Hexagonal Pd6Ge2As from first principles

The starting structure is a calculated one from the Alexandria database (agm003492337).

How was it computed?
Our DFT code relaxed the cell in r2SCAN, with our DFT code's soft PAW datasets, plane waves to 500 eV, Gaussian smearing of 0.1 eV. A copy was also relaxed with PBEsol (our DFT code) and the machine-learned potential PET-OMat-S.

Computing times, on virtual CPUs of a shared AMD EPYC server
Method | k-points | One run
r2SCAN (our DFT code) | 5×5×9 | 62 s on 1 CPU
r2SCAN (VASP) | 5×5×9 | not given
PBEsol (our DFT code) | 5×5×9 | 32 s on 1 CPU
rMS-RPBEl (VASP) | 5×5×9 | not given
r2SCAN+rVV10 (our DFT code) | 5×5×9 | 33 s on 1 CPU
HSE06 (our DFT code) | 5×5×9 | 57 s on 6 CPUs
HSE03 (our DFT code) | 5×5×9 | 61 s on 6 CPUs
PET-OMat-S | n/a | under 1 s on 1 CPU
One run is the wall time to compute the 9-atom cell from scratch, at fixed geometry with those k-points, plus any analysis of its bands, orbitals and charges, which differs between methods.

The density of states is a broadened average over interpolated bands, and can be 20% or more from the value at the Fermi level itself.

Where are the atoms?
The crystal is hexagonal (P-62m). Its primitive cell in POSCAR format:
Pd6Ge2As
1.0
6.7632 0 0
-3.3816 5.8571 0
0 0 3.4469
Ge As Pd
2 1 6
Direct
0.3333 0.6667 0
0.6667 0.3333 0
0 0 0.5
0.2747 0 0
0.7253 0.7253 0
0 0.2747 0
0.6108 0 0.5
0.3892 0.3892 0.5
0 0.6108 0.5

What is known of its stability?
At 0 K, PBEsol finds no imaginary vibration at the zone centre.

What does the calculation predict?
Formation energy (eV/atom): r2SCAN gives −0.483, PBEsol gives −0.525, PET-OMat-S gives −0.485
Volume per atom (Å³): r2SCAN gives 15.17, PBEsol gives 14.77, PET-OMat-S gives 15.51
Bulk modulus (GPa): PBEsol gives 170, PET-OMat-S gives 147
Density of states at E_F (states/eV per atom): r2SCAN gives 0.19, PBEsol gives 0.18
Highest phonon at Γ (cm⁻¹): PBEsol gives 234, PET-OMat-S gives 217

It has no band gap in r2SCAN. It has none in HSE06 or HSE03 either.